Relaxed structures: Ba4AsBr5

In Ba4AsBr5, every Br atom was replaced by Cl or I. Each began in the structure of Ba4AsBr5, and the atoms and the lattice relaxed within its symmetry.

Ba4AsBr5 (Immm), relaxed in PBEsol (VASP):
{"group": "Immm", "cell": {"a": 4.86, "b": 8.747, "c": 18.264}, "sites": [["As", "2c", 0, 0, 0.5], ["Ba", "4g", 0, 0.2556, 0], ["Ba", "4i", 0, 0, 0.318], ["Br", "2b", 0, 0.5, 0.5], ["Br", "8l", 0, 0.2538, 0.1741]]}

Ba4AsBr5 (Immm), relaxed in SOGGA (VASP):
{"group": "Immm", "cell": {"a": 4.846, "b": 8.718, "c": 18.199}, "sites": [["As", "2c", 0, 0, 0.5], ["Ba", "4g", 0, 0.2554, 0], ["Ba", "4i", 0, 0, 0.3179], ["Br", "2b", 0, 0.5, 0.5], ["Br", "8l", 0, 0.254, 0.1742]]}

Ba4AsCl5 (Immm), relaxed in PBEsol (VASP):
{"group": "Immm", "cell": {"a": 4.75, "b": 8.515, "c": 17.326}, "sites": [["As", "2c", 0, 0, 0.5], ["Ba", "4g", 0, 0.2483, 0], ["Ba", "4i", 0, 0, 0.3104], ["Cl", "2b", 0, 0.5, 0.5], ["Cl", "8l", 0, 0.2648, 0.1759]]}

Ba4AsCl5 (Immm), relaxed in SOGGA (VASP):
{"group": "Immm", "cell": {"a": 4.738, "b": 8.491, "c": 17.266}, "sites": [["As", "2c", 0, 0, 0.5], ["Ba", "4g", 0, 0.2482, 0], ["Ba", "4i", 0, 0, 0.3103], ["Cl", "2b", 0, 0.5, 0.5], ["Cl", "8l", 0, 0.2652, 0.1759]]}

Ba4AsI5 (Immm), unstable to distortion according to a learned potential, relaxed in SOGGA (VASP):
{"group": "Immm", "cell": {"a": 4.968, "b": 9.078, "c": 19.547}, "sites": [["As", "2c", 0, 0, 0.5], ["Ba", "4g", 0, 0.2664, 0], ["Ba", "4i", 0, 0, 0.3286], ["I", "2b", 0, 0.5, 0.5], ["I", "8l", 0, 0.2368, 0.1717]]}

Ba4AsCl5 (Immm), held on the lattice of Ba4AsBr5, relaxed in PBEsol (VASP):
{"group": "Immm", "cell": {"a": 4.86, "b": 8.747, "c": 18.264}, "sites": [["As", "2c", 0, 0, 0.5], ["Ba", "4g", 0, 0.2524, 0], ["Ba", "4i", 0, 0, 0.3179], ["Cl", "2b", 0, 0.5, 0.5], ["Cl", "8l", 0, 0.2747, 0.1719]]}

Ba4AsCl5 (Immm), held on the lattice of Ba4AsBr5, relaxed in SOGGA (VASP):
{"group": "Immm", "cell": {"a": 4.847, "b": 8.718, "c": 18.199}, "sites": [["As", "2c", 0, 0, 0.5], ["Ba", "4g", 0, 0.2522, 0], ["Ba", "4i", 0, 0, 0.318], ["Cl", "2b", 0, 0.5, 0.5], ["Cl", "8l", 0, 0.2749, 0.1718]]}
